Relaxed structures: GdPdAl

The outermost plane of Gd on both faces of a (10-10) film of GdPdAl was replaced by Sc, Y or Lu. The film has 18 atoms in its cell. They relaxed, at the in-plane lattice that an earlier step gave it.

A (10-10) film of GdPdAl, about 12 Å thick, spin-polarized, relaxed in PBEsol:
18
Lattice="4.1138 0 0 0 7.0391 0 0 0 24.3349" pbc="T T F"
Gd 0 4.946 6.698
Pd 2.057 6.999 7.234
Al 2.057 2.638 7.697
Gd 0 0.588 9.089
Al 2.057 5.189 9.109
Pd 0 3.579 9.166
Al 2.057 2.696 10.546
Pd 2.057 0.02 11.152
Gd 0 5.021 11.672
Gd 0 1.501 12.663
Pd 2.057 3.54 13.183
Al 2.057 6.216 13.789
Pd 0 0.06 15.169
Al 2.057 1.669 15.225
Gd 0 4.108 15.246
Al 2.057 6.158 16.638
Pd 2.057 3.479 17.101
Gd 0 1.426 17.637

A (10-10) film of GdPdAl, about 12 Å thick, spin-polarized, relaxed in r2SCAN:
18
Lattice="4.1138 0 0 0 7.0391 0 0 0 24.3349" pbc="T T F"
Gd 0 4.934 6.599
Pd 2.057 7.003 7.126
Al 2.057 2.657 7.65
Gd 0 0.591 9.02
Al 2.057 5.175 9.032
Pd 0 3.585 9.12
Al 2.057 2.698 10.499
Pd 2.057 0.016 11.128
Gd 0 5.017 11.665
Gd 0 1.497 12.67
Pd 2.057 3.535 13.207
Al 2.057 6.218 13.836
Pd 0 0.066 15.215
Al 2.057 1.655 15.303
Gd 0 4.11 15.315
Al 2.057 6.176 16.685
Pd 2.057 3.483 17.209
Gd 0 1.415 17.736

A (10-10) film of GdPdAl, about 12 Å thick, with Sc for the outermost Gd, spin-polarized, relaxed in PBEsol:
18
Lattice="4.1138 0 0 0 7.0391 0 0 0 23.936" pbc="T T F"
Sc 0 4.95 6.766
Pd 2.057 6.918 7.04
Al 2.057 2.663 7.481
Gd 0 0.604 8.874
Al 2.057 5.194 8.936
Pd 0 3.579 8.97
Al 2.057 2.704 10.351
Pd 2.057 0.031 10.948
Gd 0 5.033 11.48
Gd 0 1.514 12.456
Pd 2.057 3.551 12.988
Al 2.057 6.224 13.585
Pd 0 0.06 14.965
Al 2.057 1.674 15
Gd 0 4.123 15.062
Al 2.057 6.183 16.455
Pd 2.057 3.398 16.896
Sc 0 1.43 17.17

A (10-10) film of GdPdAl, about 12 Å thick, with Sc for the outermost Gd, spin-polarized, relaxed in r2SCAN:
18
Lattice="4.1138 0 0 0 7.0391 0 0 0 23.936" pbc="T T F"
Sc 0 4.918 6.683
Pd 2.057 6.903 6.95
Al 2.057 2.684 7.426
Gd 0 0.609 8.813
Pd 0 3.592 8.935
Al 2.057 5.182 8.871
Al 2.057 2.712 10.298
Pd 2.057 0.035 10.925
Gd 0 5.04 11.475
Gd 0 1.52 12.461
Pd 2.057 3.555 13.011
Al 2.057 6.232 13.638
Pd 0 0.073 15.001
Al 2.057 1.663 15.065
Gd 0 4.128 15.123
Al 2.057 6.204 16.51
Pd 2.057 3.384 16.986
Sc 0 1.398 17.253

A (10-10) film of GdPdAl, about 12 Å thick, with Y for the outermost Gd, spin-polarized, relaxed in PBEsol:
18
Lattice="4.1138 0 0 0 7.0391 0 0 0 23.936" pbc="T T F"
Y 0 4.934 6.558
Pd 2.057 6.993 7.033
Al 2.057 2.643 7.486
Gd 0 0.594 8.887
Al 2.057 5.186 8.917
Pd 0 3.575 8.985
Al 2.057 2.698 10.351
Pd 2.057 0.025 10.946
Gd 0 5.029 11.476
Gd 0 1.509 12.46
Pd 2.057 3.544 12.99
Al 2.057 6.217 13.585
Pd 0 0.055 14.951
Al 2.057 1.667 15.019
Gd 0 4.113 15.049
Al 2.057 6.162 16.45
Pd 2.057 3.474 16.903
Y 0 1.414 17.378

A (10-10) film of GdPdAl, about 12 Å thick, with Y for the outermost Gd, spin-polarized, relaxed in r2SCAN:
18
Lattice="4.1138 0 0 0 7.0391 0 0 0 23.936" pbc="T T F"
Y 0 4.907 6.462
Pd 2.057 6.995 6.943
Al 2.057 2.657 7.432
Gd 0 0.597 8.831
Al 2.057 5.171 8.846
Pd 0 3.584 8.944
Al 2.057 2.706 10.3
Pd 2.057 0.026 10.924
Gd 0 5.032 11.47
Gd 0 1.512 12.466
Pd 2.057 3.546 13.012
Al 2.057 6.225 13.636
Pd 0 0.064 14.992
Al 2.057 1.651 15.09
Gd 0 4.117 15.105
Al 2.057 6.177 16.504
Pd 2.057 3.476 16.993
Y 0 1.388 17.474

A (10-10) film of GdPdAl, about 12 Å thick, with Lu for the outermost Gd, spin-polarized, relaxed in PBEsol:
18
Lattice="4.1138 0 0 0 7.0391 0 0 0 23.936" pbc="T T F"
Lu 0 4.96 6.626
Pd 2.057 6.947 7.021
Al 2.057 2.622 7.487
Gd 0 0.588 8.884
Al 2.057 5.199 8.941
Pd 0 3.586 8.966
Al 2.057 2.705 10.345
Pd 2.057 0.033 10.952
Gd 0 5.035 11.479
Gd 0 1.515 12.457
Pd 2.057 3.553 12.984
Al 2.057 6.225 13.591
Pd 0 0.067 14.97
Al 2.057 1.68 14.995
Gd 0 4.107 15.052
Al 2.057 6.142 16.449
Pd 2.057 3.427 16.915
Lu 0 1.441 17.31

A (10-10) film of GdPdAl, about 12 Å thick, with Lu for the outermost Gd, spin-polarized, relaxed in r2SCAN:
18
Lattice="4.1138 0 0 0 7.0391 0 0 0 23.936" pbc="T T F"
Lu 0 4.93 6.547
Pd 2.057 6.939 6.929
Al 2.057 2.646 7.427
Gd 0 0.594 8.823
Pd 0 3.596 8.93
Al 2.057 5.186 8.873
Al 2.057 2.711 10.291
Pd 2.057 0.035 10.928
Gd 0 5.039 11.474
Gd 0 1.519 12.462
Pd 2.057 3.554 13.008
Al 2.057 6.23 13.645
Pd 0 0.076 15.006
Al 2.057 1.666 15.063
Gd 0 4.114 15.113
Al 2.057 6.166 16.509
Pd 2.057 3.42 17.007
Lu 0 1.411 17.389
